Relaxed structures: Rh2CuAl

One point defect at a time was put into Rh2CuAl: Cu-on-Al antisite; Al-on-Rh antisite; Cu-on-Rh antisite. The perfect cell has 32 atoms. Its lattice was held, and the atoms relaxed.

Rh2CuAl (P4/mmm), relaxed in r2SCAN:
{"group": "P4/mmm", "cell": {"a": 4.178, "c": 2.961}, "sites": [["Al", "1c", 0.5, 0.5, 0], ["Cu", "1a", 0, 0, 0], ["Rh", "2e", 0, 0.5, 0.5]]}

A neutral Cu-on-Al antisite in Rh2CuAl (P4/mmm), 32-atom cell, relaxed in r2SCAN:
{"group": "I4/mmm", "cell": {"a": 8.357, "c": 11.843}, "sites": [["Al", "2a", 0, 0, 0], ["Al", "4c", 0, 0.5, 0], ["Al", "4d", 0, 0.5, 0.25], ["Al", "4e", 0, 0, 0.2528], ["Cu", "2b", 0, 0, 0.5], ["Cu", "8f", 0.25, 0.25, 0.25], ["Cu", "8h", 0.2478, 0.2478, 0.5], ["Rh", "16n", 0, 0.2486, 0.1245], ["Rh", "16n", 0, 0.2524, 0.3742]]}

A neutral Cu-on-Al antisite in Rh2CuAl (P4/mmm), 32-atom cell, relaxed in PBEsol:
{"group": "I4/mmm", "cell": {"a": 8.326, "c": 11.818}, "sites": [["Al", "2b", 0, 0, 0.5], ["Al", "4c", 0, 0.5, 0], ["Al", "4d", 0, 0.5, 0.25], ["Al", "4e", 0, 0, 0.2471], ["Cu", "2a", 0, 0, 0], ["Cu", "8f", 0.25, 0.25, 0.25], ["Cu", "8h", 0.248, 0.248, 0], ["Rh", "16n", 0, 0.2488, 0.3754], ["Rh", "16n", 0, 0.2519, 0.1255]]}

A neutral Al-on-Rh antisite in Rh2CuAl (P4/mmm), 32-atom cell, relaxed in r2SCAN:
{"group": "Immm", "cell": {"a": 8.357, "b": 8.357, "c": 11.843}, "sites": [["Al", "2b", 0, 0.5, 0.5], ["Al", "8l", 0, 0.2363, 0.3688], ["Al", "8l", 0, 0.2531, 0.1232], ["Cu", "8m", 0.2476, 0.5, 0.3766], ["Cu", "8m", 0.2488, 0.5, 0.1254], ["Rh", "2a", 0, 0, 0], ["Rh", "2c", 0, 0, 0.5], ["Rh", "2d", 0, 0.5, 0], ["Rh", "4i", 0, 0, 0.2448], ["Rh", "4j", 0, 0.5, 0.2568], ["Rh", "8k", 0.25, 0.25, 0.25], ["Rh", "8n", 0.2394, 0.2534, 0.5]]}

A neutral Al-on-Rh antisite in Rh2CuAl (P4/mmm), 32-atom cell, relaxed in PBEsol:
{"group": "Immm", "cell": {"a": 8.326, "b": 8.326, "c": 11.818}, "sites": [["Al", "2b", 0, 0.5, 0.5], ["Al", "8l", 0, 0.2363, 0.3688], ["Al", "8l", 0, 0.2531, 0.1232], ["Cu", "8m", 0.2474, 0.5, 0.3766], ["Cu", "8m", 0.2491, 0.5, 0.1255], ["Rh", "2a", 0, 0, 0], ["Rh", "2c", 0, 0, 0.5], ["Rh", "2d", 0, 0.5, 0], ["Rh", "4i", 0, 0, 0.2444], ["Rh", "4j", 0, 0.5, 0.2561], ["Rh", "8k", 0.25, 0.25, 0.25], ["Rh", "8n", 0.2398, 0.2529, 0.5]]}

A neutral Cu-on-Rh antisite in Rh2CuAl (P4/mmm), 32-atom cell, relaxed in r2SCAN:
{"group": "Immm", "cell": {"a": 8.357, "b": 8.357, "c": 11.843}, "sites": [["Al", "8l", 0, 0.2493, 0.3755], ["Al", "8l", 0, 0.2534, 0.1265], ["Cu", "2a", 0, 0, 0], ["Cu", "8m", 0.2453, 0, 0.1228], ["Cu", "8m", 0.2499, 0, 0.3747], ["Rh", "2b", 0, 0.5, 0.5], ["Rh", "2c", 0, 0, 0.5], ["Rh", "2d", 0, 0.5, 0], ["Rh", "4i", 0, 0, 0.2482], ["Rh", "4j", 0, 0.5, 0.2522], ["Rh", "8k", 0.25, 0.25, 0.25], ["Rh", "8n", 0.2466, 0.2491, 0]]}

A neutral Cu-on-Rh antisite in Rh2CuAl (P4/mmm), 32-atom cell, relaxed in PBEsol:
{"group": "Immm", "cell": {"a": 8.326, "b": 8.326, "c": 11.818}, "sites": [["Al", "8l", 0, 0.2494, 0.3755], ["Al", "8l", 0, 0.2528, 0.1264], ["Cu", "2a", 0, 0, 0], ["Cu", "8m", 0.2453, 0, 0.1229], ["Cu", "8m", 0.2499, 0.5, 0.1254], ["Rh", "2b", 0, 0.5, 0.5], ["Rh", "2c", 0, 0, 0.5], ["Rh", "2d", 0, 0.5, 0], ["Rh", "4i", 0, 0, 0.2488], ["Rh", "4j", 0, 0.5, 0.2521], ["Rh", "8k", 0.25, 0.25, 0.25], ["Rh", "8n", 0.2469, 0.2494, 0]]}
